La3Au4 (R-3)

La3Au4 was derived from Th3Au4 (R-3) by replacing Th by La.

Method
Structure relaxed by r2SCAN in our DFT code. Relaxed separately: PBEsol (our DFT code) and the machine-learned potential SevenNet-0.

Computing times, on virtual CPUs of a shared Intel Xeon (Granite Rapids) server
Method | k-points | One run
r2SCAN (our DFT code) | 5×5×5 | 2.1 min on 2 CPUs
r2SCAN (VASP) | 5×5×5 | not given
PBEsol (our DFT code) | 5×5×5 | 3.2 min on 1 CPU
SevenNet-0 | n/a | under 1 s on 1 CPU
One run is the wall time to compute the 14-atom cell from scratch, at fixed geometry with those k-points, plus any analysis of its bands, orbitals and charges, which differs between methods.

The density of states is a broadened average over interpolated bands, and can be 20% or more from the value at the Fermi level itself.

Structure
The crystal is trigonal (R-3). Its primitive cell in POSCAR format:
La3Au4
1.0
7.0537 4.0724 2.0904
-7.0537 4.0724 2.0904
0 -8.1449 2.0904
Au La
8 6
Direct
0 0 0
0.5 0.5 0.5
0.7709 0.9326 0.4385
0.4385 0.7709 0.9326
0.0674 0.5615 0.2291
0.9326 0.4385 0.7709
0.5615 0.2291 0.0674
0.2291 0.0674 0.5615
0.2746 0.4017 0.0197
0.0197 0.2746 0.4017
0.5983 0.9803 0.7254
0.4017 0.0197 0.2746
0.9803 0.7254 0.5983
0.7254 0.5983 0.9803

Properties
Method | Formation energy (eV/atom) | Volume per atom (Å³) | Bulk modulus (GPa) | Density of states within 0.4 eV of E_F (states/eV per atom)
r2SCAN | −0.908 | 25.73 | n/a | 0.74
PBEsol | −0.797 | 24.66 | n/a | 0.77
SevenNet-0 | −0.870 | 26.13 | 67 | n/a

It has no band gap in r2SCAN.

Experiment
The measured lattice constant a is 14.038 Å at 295 K (Ovchinnikov et al., 2021), while r2SCAN gives 14.107 Å. The measured lattice constant c is 6.2248 Å at 295 K (Ovchinnikov et al., 2021), while r2SCAN gives 6.271 Å. The measured volume per atom is 25.29 Å³ at 295 K (Ovchinnikov et al., 2021), while r2SCAN gives 25.73 Å³.

Stability
At 0 K, SevenNet-0 finds no imaginary vibration at the zone centre.